Relaxed structures: Ca2SnO4

In Ca2SnO4, one Ca atom in 8 was replaced by V or Pb. All runs used one cell of 28 atoms, in which the atoms and the lattice relaxed.

Ca2SnO4 (Pbam), relaxed in LDA (CP2K):
{"group": "Pbam", "cell": {"a": 5.691, "b": 9.547, "c": 3.242}, "sites": [["Ca", "4g", 0.0714, 0.3182, 0], ["O", "4g", 0.2278, 0.0495, 0], ["O", "4h", 0.1358, 0.8058, 0.5], ["Sn", "2b", 0, 0, 0.5]]}

V substituting for Ca in Ca2SnO4 (Pbam), 1 in 8, spin-polarized, relaxed in HSE06 (our DFT code):
28
Lattice="0 0 6.4706 5.729 -0.019 3.2353 -0.0323 9.7359 0" pbc="T T T"
O 2.008 2.997 1.549
Sn 2.824 4.864 1.608
O 0.752 7.886 1.61
O 1.29 0.473 3.235
Ca 3.272 1.857 3.235
Ca 0.376 3.166 3.235
O 4.08 4.328 3.235
O 1.524 5.333 3.235
Ca 5.321 6.513 3.235
Ca 2.467 7.982 3.235
O 4.392 9.296 3.235
O 4.984 1.877 4.816
O 3.644 6.726 4.838
O 2.008 2.997 4.922
Sn 2.824 4.864 4.863
O 0.752 7.886 4.861
Sn 5.68 9.713 4.864
O 1.259 0.59 6.471
Ca 3.305 1.812 6.471
V 0.524 2.633 6.471
O 4.13 4.373 6.471
O 1.614 5.454 6.471
Ca 5.314 6.612 6.471
Ca 2.436 7.91 6.471
O 4.362 9.295 6.471
O 4.984 1.877 8.126
O 3.644 6.726 8.103
Sn 5.68 9.713 8.077

V substituting for Ca in Ca2SnO4 (Pbam), 1 in 8, spin-polarized, relaxed in PBEsol (our DFT code):
28
Lattice="0 0 6.4782 5.7183 -0.0232 3.2391 -0.0396 9.6644 0" pbc="T T T"
O 1.986 2.938 1.531
Sn 2.816 4.823 1.609
O 0.75 7.797 1.608
O 1.298 0.476 3.239
Ca 3.274 1.836 3.239
Ca 0.388 3.14 3.239
O 4.08 4.272 3.239
O 1.502 5.292 3.239
Ca 5.298 6.452 3.239
Ca 2.447 7.92 3.239
O 4.349 9.226 3.239
O 4.997 1.904 4.791
O 3.638 6.701 4.848
O 1.986 2.938 4.947
Sn 2.816 4.823 4.869
O 0.75 7.797 4.87
Sn 5.655 9.632 4.872
O 1.25 0.634 6.478
Ca 3.317 1.811 6.478
V 0.544 2.604 6.478
O 4.136 4.322 6.478
O 1.586 5.402 6.478
Ca 5.294 6.545 6.478
Ca 2.422 7.852 6.478
O 4.314 9.243 6.478
O 3.638 6.701 8.108
Sn 5.655 9.632 8.084
O 4.997 1.904 8.165

V substituting for Ca in Ca2SnO4 (Pbam), 1 in 8, spin-polarized, relaxed in r2SCAN (our DFT code):
28
Lattice="0 0 6.4829 5.7329 -0.0145 3.2415 -0.0247 9.7061 0" pbc="T T T"
O 2.006 2.981 1.548
Sn 2.835 4.849 1.611
O 0.761 7.853 1.612
O 1.292 0.48 3.241
Ca 3.272 1.844 3.241
Ca 0.382 3.152 3.241
O 4.103 4.303 3.241
O 1.533 5.325 3.241
Ca 5.332 6.497 3.241
Ca 2.471 7.955 3.241
O 4.394 9.265 3.241
O 4.986 1.887 4.82
O 3.657 6.716 4.848
O 2.006 2.981 4.935
Sn 2.835 4.849 4.872
O 0.761 7.853 4.871
Sn 5.688 9.688 4.873
O 1.257 0.603 6.483
Ca 3.307 1.81 6.483
V 0.515 2.642 6.483
O 4.145 4.355 6.483
O 1.62 5.442 6.483
Ca 5.322 6.593 6.483
Ca 2.444 7.894 6.483
O 4.366 9.268 6.483
O 4.986 1.887 8.146
O 3.657 6.716 8.118
Sn 5.688 9.688 8.093

V substituting for Ca in Ca2SnO4 (Pbam), 1 in 8, spin-polarized, relaxed in r2SCANh (our DFT code):
28
Lattice="0 0 6.4643 5.7194 -0.0129 3.2321 -0.022 9.6894 0" pbc="T T T"
O 2.004 2.983 1.547
Sn 2.831 4.841 1.607
O 0.761 7.844 1.608
O 1.285 0.479 3.232
Ca 3.26 1.841 3.232
Ca 0.379 3.147 3.232
O 4.094 4.299 3.232
O 1.537 5.316 3.232
Ca 5.324 6.489 3.232
Ca 2.469 7.942 3.232
O 4.391 9.251 3.232
O 4.97 1.878 4.811
O 3.65 6.7 4.833
O 2.004 2.983 4.917
Sn 2.831 4.841 4.858
O 0.761 7.844 4.856
Sn 5.679 9.674 4.858
O 1.255 0.592 6.464
Ca 3.295 1.805 6.464
V 0.506 2.644 6.464
O 4.132 4.351 6.464
O 1.623 5.434 6.464
Ca 5.313 6.586 6.464
Ca 2.442 7.881 6.464
O 4.365 9.25 6.464
O 4.97 1.878 8.118
O 3.65 6.7 8.095
Sn 5.679 9.674 8.07

V substituting for Ca in Ca2SnO4 (Pbam), 1 in 8, spin-polarized, relaxed in LDA (CP2K):
28
Lattice="0 0 6.4324 5.6725 -0.0145 3.2162 -0.025 9.5402 0" pbc="T T T"
O 1.964 2.911 1.515
O 0.755 7.701 1.597
O 1.278 0.483 3.216
Ca 3.241 1.807 3.216
Ca 0.39 3.095 3.216
O 4.062 4.199 3.216
O 1.517 5.235 3.216
Ca 5.271 6.372 3.216
Ca 2.438 7.819 3.216
O 4.334 9.107 3.216
O 4.956 1.888 4.754
Sn 2.805 4.763 4.836
O 3.622 6.613 4.811
O 0.755 7.701 4.836
Sn 5.624 9.518 4.836
O 1.964 2.911 4.918
O 1.233 0.632 6.432
Ca 3.286 1.791 6.432
V 0.517 2.594 6.432
O 4.105 4.263 6.432
O 1.6 5.35 6.432
Ca 5.264 6.469 6.432
Ca 2.417 7.763 6.432
O 4.308 9.12 6.432
Sn 2.805 4.763 8.029
Sn 5.624 9.518 8.029
O 4.956 1.888 8.111
O 3.622 6.613 8.054

Pb substituting for Ca in Ca2SnO4 (Pbam), 1 in 8, relaxed in HSE06 (our DFT code):
28
Lattice="0 0 6.5387 5.7957 0.0029 3.2693 0.0049 9.8439 0" pbc="T T T"
O 0.79 7.948 1.638
O 2.197 3.052 1.693
O 1.305 0.447 3.269
Ca 3.285 1.714 3.269
Ca 0.414 3.136 3.269
O 4.174 4.578 3.269
O 1.575 5.407 3.269
Ca 5.391 6.744 3.269
Ca 2.491 8.036 3.269
O 4.493 9.355 3.269
O 2.197 3.052 4.846
O 4.973 1.817 4.95
Sn 2.905 4.962 4.903
O 3.692 6.834 4.902
O 0.79 7.948 4.901
Sn 5.791 9.806 4.912
O 1.295 0.443 6.539
Ca 3.274 1.789 6.539
Pb 0.354 3.162 6.539
O 4.216 4.468 6.539
O 1.665 5.506 6.539
Ca 5.386 6.716 6.539
Ca 2.498 8.034 6.539
O 4.498 9.33 6.539
O 4.973 1.817 8.128
Sn 2.905 4.962 8.174
O 3.692 6.834 8.175
Sn 5.791 9.806 8.165

Pb substituting for Ca in Ca2SnO4 (Pbam), 1 in 8, relaxed in PBEsol (our DFT code):
28
Lattice="0 0 6.5483 5.7859 0.0023 3.2741 0.0039 9.7743 0" pbc="T T T"
Sn 2.898 4.928 1.638
O 0.794 7.866 1.642
O 2.19 3.006 1.701
O 1.32 0.45 3.274
Ca 3.291 1.704 3.274
Ca 0.415 3.111 3.274
O 4.18 4.543 3.274
O 1.555 5.374 3.274
Ca 5.375 6.699 3.274
Ca 2.481 7.981 3.274
O 4.472 9.28 3.274
O 2.19 3.006 4.847
Sn 2.898 4.928 4.91
O 3.69 6.811 4.909
O 0.794 7.866 4.907
Sn 5.781 9.734 4.92
O 4.954 1.823 4.965
O 1.31 0.441 6.548
Ca 3.268 1.774 6.548
Pb 0.365 3.142 6.548
O 4.219 4.427 6.548
O 1.647 5.484 6.548
Ca 5.371 6.668 6.548
Ca 2.487 7.98 6.548
O 4.474 9.254 6.548
O 4.954 1.823 8.132
O 3.69 6.811 8.187
Sn 5.781 9.734 8.176

Pb substituting for Ca in Ca2SnO4 (Pbam), 1 in 8, relaxed in r2SCAN (our DFT code):
28
Lattice="0 0 6.5496 5.8041 0.0031 3.2748 0.0052 9.8197 0" pbc="T T T"
O 0.794 7.919 1.642
O 2.2 3.036 1.698
O 1.311 0.453 3.275
Ca 3.294 1.712 3.275
Ca 0.415 3.126 3.275
O 4.178 4.561 3.275
O 1.572 5.4 3.275
Ca 5.398 6.728 3.275
Ca 2.495 8.018 3.275
O 4.498 9.324 3.275
O 2.2 3.036 4.852
Sn 2.908 4.951 4.911
O 3.7 6.826 4.91
O 0.794 7.919 4.908
Sn 5.8 9.781 4.921
O 4.977 1.819 4.96
O 1.303 0.443 6.55
Ca 3.277 1.785 6.55
Pb 0.354 3.159 6.55
O 4.224 4.448 6.55
O 1.666 5.506 6.55
Ca 5.393 6.699 6.55
Ca 2.5 8.017 6.55
O 4.501 9.301 6.55
O 4.977 1.819 8.139
Sn 2.908 4.951 8.188
O 3.7 6.826 8.19
Sn 5.8 9.781 8.179

Pb substituting for Ca in Ca2SnO4 (Pbam), 1 in 8, relaxed in r2SCANh (our DFT code):
28
Lattice="0 0 6.5284 5.7914 0.0031 3.2642 0.0053 9.8022 0" pbc="T T T"
O 0.791 7.91 1.636
O 2.195 3.034 1.691
O 1.303 0.451 3.264
Ca 3.284 1.709 3.264
Ca 0.414 3.121 3.264
O 4.165 4.552 3.264
O 1.573 5.389 3.264
Ca 5.389 6.714 3.264
Ca 2.491 8.003 3.264
O 4.491 9.31 3.264
O 2.195 3.034 4.838
O 4.969 1.813 4.942
Sn 2.902 4.941 4.896
O 3.692 6.809 4.893
O 0.791 7.91 4.892
Sn 5.787 9.764 4.904
O 1.295 0.443 6.528
Ca 3.27 1.782 6.528
Pb 0.35 3.152 6.528
O 4.212 4.442 6.528
O 1.668 5.494 6.528
Ca 5.383 6.687 6.528
Ca 2.496 8.002 6.528
O 4.495 9.287 6.528
O 4.969 1.813 8.115
Sn 2.902 4.941 8.161
O 3.692 6.809 8.163
Sn 5.787 9.764 8.152

Pb substituting for Ca in Ca2SnO4 (Pbam), 1 in 8, relaxed in LDA (CP2K):
28
Lattice="0 0 6.4962 5.7487 0.0056 3.2481 0.0096 9.6423 0" pbc="T T T"
O 0.793 7.764 1.628
O 2.17 2.968 1.68
O 1.298 0.462 3.248
Ca 3.269 1.689 3.248
Ca 0.418 3.066 3.248
O 4.139 4.453 3.248
O 1.557 5.313 3.248
Ca 5.351 6.596 3.248
Ca 2.472 7.875 3.248
O 4.456 9.152 3.248
O 2.17 2.968 4.817
O 4.928 1.808 4.912
Sn 2.883 4.86 4.872
O 3.675 6.716 4.868
O 0.793 7.764 4.868
Sn 5.748 9.608 4.88
O 1.293 0.451 6.496
Ca 3.251 1.761 6.496
Pb 0.354 3.088 6.496
O 4.189 4.353 6.496
O 1.658 5.425 6.496
Ca 5.342 6.579 6.496
Ca 2.477 7.875 6.496
O 4.457 9.135 6.496
O 4.928 1.808 8.08
Sn 2.883 4.86 8.12
O 3.675 6.716 8.125
Sn 5.748 9.608 8.112
